Relaxed structures: Ga5AlN6

Biaxial strain was applied to Ga5AlN6 in the (0001) plane. Positive strain is tensile. The atoms and the rest of the lattice relaxed, so that the only stress is the imposed one.

Ga5AlN6 (P3m1), -0.5% biaxial strain in the (0001) plane, relaxed in PBEsol:
{"group": "P3m1", "cell": {"a": 3.155, "c": 15.507}, "sites": [["Al", "1b", "1/3", "2/3", 0.6661], ["Ga", "1b", "1/3", "2/3", 0.3344], ["Ga", "1b", "1/3", "2/3", 0.9987], ["Ga", "1c", "2/3", "1/3", 0.1665], ["Ga", "1c", "2/3", "1/3", 0.5025], ["Ga", "1c", "2/3", "1/3", 0.8309], ["N", "1b", "1/3", "2/3", 0.1246], ["N", "1b", "1/3", "2/3", 0.4603], ["N", "1b", "1/3", "2/3", 0.7882], ["N", "1c", "2/3", "1/3", 0.2924], ["N", "1c", "2/3", "1/3", 0.6287], ["N", "1c", "2/3", "1/3", 0.9567]]}

Ga5AlN6 (P3m1), -1% biaxial strain in the (0001) plane, relaxed in PBEsol:
{"group": "P3m1", "cell": {"a": 3.139, "c": 15.546}, "sites": [["Al", "1b", "1/3", "2/3", 0.6663], ["Ga", "1b", "1/3", "2/3", 0.3346], ["Ga", "1b", "1/3", "2/3", 0.9989], ["Ga", "1c", "2/3", "1/3", 0.1668], ["Ga", "1c", "2/3", "1/3", 0.5027], ["Ga", "1c", "2/3", "1/3", 0.8311], ["N", "1b", "1/3", "2/3", 0.1243], ["N", "1b", "1/3", "2/3", 0.4601], ["N", "1b", "1/3", "2/3", 0.788], ["N", "1c", "2/3", "1/3", 0.2922], ["N", "1c", "2/3", "1/3", 0.6285], ["N", "1c", "2/3", "1/3", 0.9565]]}

Ga5AlN6 (P3m1), -1.5% biaxial strain in the (0001) plane, relaxed in PBEsol:
{"group": "P3m1", "cell": {"a": 3.123, "c": 15.584}, "sites": [["Al", "1b", "1/3", "2/3", 0.6665], ["Ga", "1b", "1/3", "2/3", 0.3349], ["Ga", "1b", "1/3", "2/3", 0.9991], ["Ga", "1c", "2/3", "1/3", 0.167], ["Ga", "1c", "2/3", "1/3", 0.5029], ["Ga", "1c", "2/3", "1/3", 0.8313], ["N", "1b", "1/3", "2/3", 0.1241], ["N", "1b", "1/3", "2/3", 0.4598], ["N", "1b", "1/3", "2/3", 0.7878], ["N", "1c", "2/3", "1/3", 0.292], ["N", "1c", "2/3", "1/3", 0.6283], ["N", "1c", "2/3", "1/3", 0.9563]]}

Ga5AlN6 (P3m1), -1.5% biaxial strain in the (0001) plane, other dimensions held, relaxed in PBEsol:
{"group": "P3m1", "cell": {"a": 3.123, "c": 15.469}, "sites": [["Al", "1b", "1/3", "2/3", 0.6663], ["Ga", "1b", "1/3", "2/3", 0.3347], ["Ga", "1b", "1/3", "2/3", 0.9989], ["Ga", "1c", "2/3", "1/3", 0.1668], ["Ga", "1c", "2/3", "1/3", 0.5028], ["Ga", "1c", "2/3", "1/3", 0.8311], ["N", "1b", "1/3", "2/3", 0.1243], ["N", "1b", "1/3", "2/3", 0.46], ["N", "1b", "1/3", "2/3", 0.788], ["N", "1c", "2/3", "1/3", 0.2922], ["N", "1c", "2/3", "1/3", 0.6285], ["N", "1c", "2/3", "1/3", 0.9564]]}
